Relaxed structures: W2MoSi6

One point defect at a time was put into W2MoSi6: Si vacancy (next to 1 Mo, 5 Si and 4 W); W vacancy. The perfect cell has 36 atoms. Its lattice was held, and the atoms relaxed.

A neutral Si vacancy (next to 1 Mo, 5 Si and 4 W) in W2MoSi6 (C222), 36-atom cell, relaxed in PBEsol (VASP):
35
Lattice="-4.5755 0 -6.5937 4.5755 0 -6.5937 4.5755 -7.9333 0" pbc="T T T"
W 3.435 -5.95 -12.091
W 1.13 -1.977 -12.065
Mo 2.28 -7.903 -9.886
Si 4.592 -6.665 -9.868
Si 2.287 -5.26 -9.888
Mo 0.006 -3.975 -9.884
Mo 4.569 -3.981 -9.905
Si 2.28 -2.639 -9.871
Si 0.069 -1.235 -9.732
Si 3.592 -7.369 -7.698
Si 7.876 -7.372 -7.678
W 1.123 -5.942 -7.691
W 5.722 -5.888 -7.701
Si 3.375 -4.615 -7.704
Si 1.155 -3.141 -7.708
W -1.201 -2.013 -7.685
W 3.486 -2.013 -7.694
Si 5.704 -7.374 -5.652
Si 1.107 -7.294 -5.5
W 3.422 -5.952 -5.51
Si 1.163 -4.592 -5.524
Si 5.739 -4.628 -5.484
Si -1.18 -3.325 -5.477
Si 3.416 -3.327 -5.491
Si 3.438 -0.667 -5.462
Si -1.088 -0.645 -5.518
W 1.15 -1.996 -5.439
Mo 2.301 -7.93 -3.357
Si 4.577 -6.661 -3.312
Si 2.295 -5.256 -3.316
Si 2.299 -2.681 -3.297
Si 0.004 -1.267 -3.291
Si 3.424 -4.625 -1.102
Si 1.15 -3.313 -1.098
Si 1.112 -0.615 -1.096
